LuSc3C2F4 (Cm)

This crystal was modelled from Y2CF2 (P-3m1) by replacing Y by Bi, then replacing Bi by Sc, then replacing 25% of the Sc by Lu in an ordered pattern.

Structure relaxed by HSE06 in a DFT program. Relaxed separately: r2SCAN and the machine-learned potential PET-MAD-S 1.6+D3(BJ).

Computing times, on virtual CPUs of a shared AMD EPYC server
Method | k-points | One run
HSE06 | 5×5×5 | 2.2 min on 2 CPUs
r2SCAN | 8×8×8 | 3.5 min on 1 CPU
r2SCAN+SOC | 8×8×8 | 9.4 min on 8 CPUs
RS-DDH | 4×4×4 | 2 min on 1 CPU
PET-MAD-S 1.6+D3(BJ) | n/a | under 1 s on 1 CPU
One run is the wall time to compute the 10-atom cell from scratch, at fixed geometry with those k-points, plus any analysis of its bands, orbitals and charges, which differs between methods. One run of RS-DDH leaves out the run for its permittivity. Semilocal runs correct the energies, forces and stresses of HSE06 for a coarse k-mesh, and a single run's time leaves them out.

The formation energy's elemental references include diamond-cubic C. The HSE06 k-mesh is coarse, which can put its gap about 0.05 eV off.

The crystal is monoclinic (Cm). Its primitive cell in POSCAR format:
LuSc3C2F4
1.0
-3.3374 0 0
0 5.7774 -0.0064
-1.6687 -2.8814 -6.9565
C F Lu Sc
2 4 1 3
Direct
0.9972 0.9994 0.0056
0.4985 0.5055 0.0029
0.3271 0.0073 0.3458
0.8316 0.4995 0.3367
0.6753 0.9728 0.6494
0.1711 0.5135 0.6578
0.0962 0.2386 0.8076
0.5857 0.7475 0.8286
0.908 0.7582 0.1841
0.4092 0.2578 0.1816

Property | Method and value
Band gap (eV) | HSE06 gives 1.87, r2SCAN gives 1.26
Formation energy (eV/atom) | HSE06 gives −2.610, r2SCAN gives −2.718, PET-MAD-S 1.6+D3(BJ) gives −2.738
Volume per atom (Å³) | HSE06 gives 13.42, r2SCAN gives 12.63, PET-MAD-S 1.6+D3(BJ) gives 12.49
Bulk modulus (GPa) | HSE06 gives 53, r2SCAN gives 90, PET-MAD-S 1.6+D3(BJ) gives 89
Shear modulus (GPa) | HSE06 gives 45, r2SCAN gives 63, PET-MAD-S 1.6+D3(BJ) gives 57

At 0 K, PBEsol in a DFT program finds no imaginary vibration at the zone centre. Its HSE06 energy of mixing from Sc2CF2 and Lu2CF2 in the P-3m1 structure is +14 meV/atom.